Relaxed structures: BaAl2HfO6

In BaAl2HfO6, every Hf atom was replaced by Ti or Zr. Each began in the structure of BaAl2HfO6, and the atoms and the lattice relaxed within its symmetry.

BaAl2HfO6 (R-3), relaxed in revTPSS (VASP):
{"group": "R-3", "cell": {"a": 5.136, "c": 18.896}, "sites": [["Al", "6c", 0, 0, 0.1733], ["Ba", "3a", 0, 0, 0], ["Hf", "3b", 0, 0, 0.5], ["O", "18f", 0.0047, 0.3561, 0.5539]]}

BaAl2HfO6 (R-3), relaxed in vdW-DF2 (SIESTA):
{"group": "R-3", "cell": {"a": 5.277, "c": 19.184}, "sites": [["Al", "6c", 0, 0, 0.177], ["Ba", "3a", 0, 0, 0], ["Hf", "3b", 0, 0, 0.5], ["O", "18f", 0.0021, 0.3516, 0.5539]]}

BaAl2TiO6 (R-3), relaxed in r2SCAN (VASP):
{"group": "R-3", "cell": {"a": 4.981, "c": 18.823}, "sites": [["Al", "6c", 0, 0, 0.1728], ["Ba", "3a", 0, 0, 0], ["O", "18f", 0.0049, 0.3437, 0.5527], ["Ti", "3b", 0, 0, 0.5]]}

BaAl2TiO6 (R-3), relaxed in vdW-DF2 (SIESTA):
{"group": "R-3", "cell": {"a": 5.126, "c": 19.165}, "sites": [["Al", "6c", 0, 0, 0.1754], ["Ba", "3a", 0, 0, 0], ["O", "18f", 0.0036, 0.3406, 0.5531], ["Ti", "3b", 0, 0, 0.5]]}

BaAl2ZrO6 (R-3), relaxed in PBEsol (VASP):
{"group": "R-3", "cell": {"a": 5.144, "c": 18.703}, "sites": [["Al", "6c", 0, 0, 0.1736], ["Ba", "3a", 0, 0, 0], ["O", "18f", 0.0052, 0.3586, 0.5542], ["Zr", "3b", 0, 0, 0.5]]}

BaAl2ZrO6 (R-3), relaxed in revTPSS (VASP):
{"group": "R-3", "cell": {"a": 5.163, "c": 18.898}, "sites": [["Al", "6c", 0, 0, 0.1734], ["Ba", "3a", 0, 0, 0], ["O", "18f", 0.0047, 0.6456, 0.554], ["Zr", "3b", 0, 0, 0.5]]}

BaAl2ZrO6 (R-3), relaxed in vdW-DF2 (SIESTA):
{"group": "R-3", "cell": {"a": 5.301, "c": 19.192}, "sites": [["Al", "6c", 0, 0, 0.177], ["Ba", "3a", 0, 0, 0], ["O", "18f", 0.002, 0.3543, 0.5539], ["Zr", "3b", 0, 0, 0.5]]}

BaAl2TiO6 (R-3), held on the lattice of BaAl2HfO6, relaxed in r2SCAN (VASP):
{"group": "R-3", "cell": {"a": 5.118, "c": 18.875}, "sites": [["Al", "6c", 0, 0, 0.1734], ["Ba", "3a", 0, 0, 0], ["O", "18f", 0.0047, 0.6763, 0.885], ["Ti", "3b", 0, 0, 0.5]]}

BaAl2TiO6 (R-3), held on the lattice of BaAl2HfO6, relaxed in PBEsol (VASP):
{"group": "R-3", "cell": {"a": 5.119, "c": 18.705}, "sites": [["Al", "6c", 0, 0, 0.1737], ["Ba", "3a", 0, 0, 0], ["O", "18f", 0.0031, 0.3273, 0.8857], ["Ti", "3b", 0, 0, 0.5]]}

BaAl2TiO6 (R-3), held on the lattice of BaAl2HfO6, relaxed in vdW-DF2 (SIESTA):
{"group": "R-3", "cell": {"a": 5.277, "c": 19.182}, "sites": [["Al", "6c", 0, 0, 0.1767], ["Ba", "3a", 0, 0, 0], ["O", "18f", 0.0026, 0.3389, 0.5523], ["Ti", "3b", 0, 0, 0.5]]}
